TiNbMo (Imma)

This crystal was built from ZrNbMo (Imma) by replacing Zr by Ti.

How was it computed?
Our DFT code relaxed the cell in r2SCAN, with our DFT code's soft PAW datasets, plane waves to 500 eV, Gaussian smearing of 0.1 eV. A copy was also relaxed with PBEsol (our DFT code).

Computing times, on virtual CPUs of a shared AMD EPYC server
Method | k-points | One run
r2SCAN (our DFT code) | 9×9×9 | 70 s on 1 CPU
PBEsol (our DFT code) | 9×9×9 | 42 s on 1 CPU
OFR2 (VASP) | 9×9×9 | not given
r2SCAN+SOC (our DFT code) | 9×9×9 | 84 s on 2 CPUs
HSE06 (our DFT code) | 7×7×7 | 61 s on 4 CPUs
HSEsol (our DFT code) | 7×7×7 | 60 s on 4 CPUs
One run is the wall time to compute the 6-atom cell from scratch, at fixed geometry with those k-points, plus any analysis of its bands, orbitals and charges, which differs between methods.

The plasma energy is the unscreened one, from the bands' slopes on the Fermi surface, which was sampled on a fine grid of its own, and not on the k-mesh. It is not the plasmon's energy, which is shifted by transitions between bands. Among metals that have been measured, Drude fits to optical data mostly come within 10% of such values for simple and noble metals. They are up to about 40% lower for transition metals and their compounds, and lower still for strongly correlated ones. The mean over directions is a root mean square. The resistivity is only the part that phonons cause in a perfect, ordered crystal, by the Boltzmann equation with harmonic phonons and no thermal expansion. In tests, half of 74 compounds measured 1.1 to 2 times r2SCAN's value, or 1.2 to 2.1 times PBEsol's, in part from their defects. A quarter measured more, carbides often several times as much, and a few about a third less than was computed. The mean over directions is the inverse of the mean conductivity, and is near a polycrystal's value.

Where are the atoms?
data_TiNbMo
_symmetry_space_group_name_H-M 'Imma'
_symmetry_Int_Tables_number 74
_cell_length_a 5.211
_cell_length_b 5.449
_cell_length_c 7.468
_cell_angle_alpha 90
_cell_angle_beta 90
_cell_angle_gamma 90
loop_
_atom_site_label
_atom_site_fract_x
_atom_site_fract_y
_atom_site_fract_z
Ti1 0 0.25 0.3759
Nb1 0 0 0
Mo1 0.25 0.25 0.75

What does the calculation predict?
Method | Formation energy (eV/atom) | Volume per atom (Å³) | Resistivity from phonons at 300 K (mean over directions), in μΩ cm | Drude plasma energy (mean over directions), in eV
r2SCAN | 0.076 | 17.67 | 25.8 | 4.57
PBEsol | 0.087 | 17.27 | 21.6 | 4.61

It has no band gap in r2SCAN, and the states at the Fermi level are mainly Ti d and Nb d. It has none in HSE06 or HSEsol either.

What is known of its stability?
At 0 K, r2SCAN finds no imaginary vibration in a supercell of 48 atoms. In r2SCAN it is unstable against its elements.